Relaxed structures: HfAu2In

In HfAu2In, one In atom in 8 was replaced by Mg, Zn or Cd. All runs used one cell of 32 atoms, in which the atoms and the lattice relaxed.

Mg substituting for In in HfAu2In (Fm-3m), 1 in 8, relaxed in r2SCAN:
{"group": "Fm-3m", "cell": {"a": 13.448}, "sites": [["Au", "32f", 0.12, 0.12, 0.38], ["Au", "32f", 0.1272, 0.1272, 0.1272], ["Hf", "8c", 0.25, 0.25, 0.25], ["Hf", "24e", 0, 0, 0.2474], ["In", "4a", 0, 0, 0], ["In", "24d", 0, 0.25, 0.25], ["Mg", "4b", 0, 0, 0.5]]}

Mg substituting for In in HfAu2In (Fm-3m), 1 in 8, relaxed in PBEsol:
{"group": "Fm-3m", "cell": {"a": 13.363}, "sites": [["Au", "32f", 0.1204, 0.1204, 0.3796], ["Au", "32f", 0.127, 0.127, 0.127], ["Hf", "8c", 0.25, 0.25, 0.25], ["Hf", "24e", 0, 0, 0.2474], ["In", "4a", 0, 0, 0], ["In", "24d", 0, 0.25, 0.25], ["Mg", "4b", 0, 0, 0.5]]}

Mg substituting for In in HfAu2In (Fm-3m), 1 in 8, relaxed in HSE06:
{"group": "Fm-3m", "cell": {"a": 13.463}, "sites": [["Au", "32f", 0.1206, 0.1206, 0.3794], ["Au", "32f", 0.1268, 0.1268, 0.1268], ["Hf", "8c", 0.25, 0.25, 0.25], ["Hf", "24e", 0, 0, 0.2481], ["In", "4a", 0, 0, 0], ["In", "24d", 0, 0.25, 0.25], ["Mg", "4b", 0, 0, 0.5]]}

Zn substituting for In in HfAu2In (Fm-3m), 1 in 8, relaxed in r2SCAN:
{"group": "Fm-3m", "cell": {"a": 13.423}, "sites": [["Au", "32f", 0.1194, 0.1194, 0.3806], ["Au", "32f", 0.1267, 0.1267, 0.1267], ["Hf", "8c", 0.25, 0.25, 0.25], ["Hf", "24e", 0, 0, 0.2484], ["In", "4a", 0, 0, 0], ["In", "24d", 0, 0.25, 0.25], ["Zn", "4b", 0, 0, 0.5]]}

Zn substituting for In in HfAu2In (Fm-3m), 1 in 8, relaxed in PBEsol:
{"group": "Fm-3m", "cell": {"a": 13.337}, "sites": [["Au", "32f", 0.1196, 0.1196, 0.3804], ["Au", "32f", 0.1265, 0.1265, 0.1265], ["Hf", "8c", 0.25, 0.25, 0.25], ["Hf", "24e", 0, 0, 0.2483], ["In", "4a", 0, 0, 0], ["In", "24d", 0, 0.25, 0.25], ["Zn", "4b", 0, 0, 0.5]]}

Zn substituting for In in HfAu2In (Fm-3m), 1 in 8, relaxed in HSE06:
{"group": "Fm-3m", "cell": {"a": 13.439}, "sites": [["Au", "32f", 0.1203, 0.1203, 0.3797], ["Au", "32f", 0.1262, 0.1262, 0.1262], ["Hf", "8c", 0.25, 0.25, 0.25], ["Hf", "24e", 0, 0, 0.2491], ["In", "4a", 0, 0, 0], ["In", "24d", 0, 0.25, 0.25], ["Zn", "4b", 0, 0, 0.5]]}

Cd substituting for In in HfAu2In (Fm-3m), 1 in 8, relaxed in r2SCAN:
{"group": "Fm-3m", "cell": {"a": 13.458}, "sites": [["Au", "32f", 0.1243, 0.1243, 0.3757], ["Au", "32f", 0.1254, 0.1254, 0.1254], ["Cd", "4b", 0, 0, 0.5], ["Hf", "8c", 0.25, 0.25, 0.25], ["Hf", "24e", 0, 0, 0.2502], ["In", "4a", 0, 0, 0], ["In", "24d", 0, 0.25, 0.25]]}

Cd substituting for In in HfAu2In (Fm-3m), 1 in 8, relaxed in PBEsol:
{"group": "Fm-3m", "cell": {"a": 13.371}, "sites": [["Au", "32f", 0.1244, 0.1244, 0.3756], ["Au", "32f", 0.1252, 0.1252, 0.1252], ["Cd", "4b", 0, 0, 0.5], ["Hf", "8c", 0.25, 0.25, 0.25], ["Hf", "24e", 0, 0, 0.2504], ["In", "4a", 0, 0, 0], ["In", "24d", 0, 0.25, 0.25]]}

Cd substituting for In in HfAu2In (Fm-3m), 1 in 8, relaxed in HSE06:
{"group": "Fm-3m", "cell": {"a": 13.473}, "sites": [["Au", "32f", 0.1245, 0.1245, 0.3755], ["Au", "32f", 0.1252, 0.1252, 0.1252], ["Cd", "4b", 0, 0, 0.5], ["Hf", "8c", 0.25, 0.25, 0.25], ["Hf", "24e", 0, 0, 0.2504], ["In", "4a", 0, 0, 0], ["In", "24d", 0, 0.25, 0.25]]}
